Relaxed structures: MgZn5O6

In MgZn5O6, one Zn atom in 10 (site 5 of 5) was replaced by Cu or Ga. All runs used one cell of 24 atoms, in which the atoms and the lattice relaxed.

MgZn5O6 (P1), relaxed in PBE (VASP):
24
Lattice="-0.0003 -3.2925 5.2801 -0.0003 -3.2924 -5.28 8.5313 1.6469 0" pbc="T T T"
O 1.915 -3.292 -4.657
Zn 4.737 -1.646 -2.657
Zn 1.898 -3.292 -2.647
Zn 7.584 -3.292 -2.632
O 0.952 -4.939 -2.006
O 3.796 -3.292 -1.995
O 0.952 -1.646 -2.006
O 6.633 -1.646 -2.005
Zn 0.947 -4.938 0.01
Zn 6.624 -4.938 0.01
Mg 3.803 -3.292 0.002
Zn 0.947 -1.646 0.01
Zn 6.624 -1.646 0.01
Mg 3.803 0 0.002
O 4.717 -4.938 0.615
O 1.915 -3.292 0.623
O 7.578 -3.292 0.635
O 4.717 -1.646 0.615
O 7.579 0.001 0.635
Zn 1.898 -3.292 2.633
Zn 7.584 -3.292 2.648
Zn 4.737 -1.646 2.623
O 3.796 -3.292 3.285
O 6.633 -1.646 3.275

Cu substituting for Zn (site 5 of 5) in MgZn5O6 (P1), 1 in 10, spin-polarized, relaxed in PBE (VASP):
24
Lattice="0.0039 -3.2831 5.2688 -0.0059 -3.2829 -5.2686 8.562 1.644 0.0079" pbc="T T T"
O 1.929 -3.275 -4.638
Zn 4.751 -1.64 -2.653
Zn 1.903 -3.286 -2.633
Zn 7.613 -3.281 -2.641
O 0.945 -4.924 -1.994
O 3.801 -3.282 -1.991
O 0.952 -1.641 -1.985
O 6.65 -1.645 -2.002
Zn 0.946 -4.924 0.019
Zn 6.645 -4.919 0.013
Mg 3.813 -3.279 0.003
Cu 0.954 -1.639 0.017
Zn 6.646 -1.644 0.012
Mg 3.821 -0.001 0.005
O 4.736 -4.92 0.612
O 1.928 -3.289 0.632
O 7.611 -3.282 0.649
O 4.738 -1.643 0.615
O 7.587 0 0.622
Zn 1.909 -3.279 2.638
Zn 4.76 -1.64 2.619
Zn 7.612 -3.282 2.661
O 3.808 -3.281 3.279
O 6.658 -1.634 3.268

Ga substituting for Zn (site 5 of 5) in MgZn5O6 (P1), 1 in 10, relaxed in PBE (VASP):
24
Lattice="-0.0004 -3.2988 5.3112 -0.0008 -3.2993 -5.3115 8.5499 1.6511 0.0004" pbc="T T T"
Zn 4.744 -1.651 -2.681
Zn 1.908 -3.311 -2.645
Zn 7.595 -3.298 -2.633
O 0.954 -4.948 -2.013
O 3.796 -3.296 -2.007
O 6.641 -1.652 -2.019
O 0.957 -1.649 -1.917
Zn 0.923 -4.95 -0.007
Zn 6.631 -4.932 0
Mg 3.832 -3.292 -0.01
Zn 6.642 -1.665 -0.004
Ga 0.946 -1.65 0.009
Mg 3.829 -0.005 -0.019
O 4.715 -4.954 0.612
O 1.887 -3.223 0.602
O 4.739 -1.644 0.614
O 1.888 -0.078 0.603
O 7.688 0.002 0.613
O 7.601 -3.301 0.661
Zn 4.746 -1.645 2.631
Zn 1.908 -3.286 2.665
Zn 7.575 -3.296 2.668
O 3.799 -3.299 3.295
O 6.641 -1.642 3.298
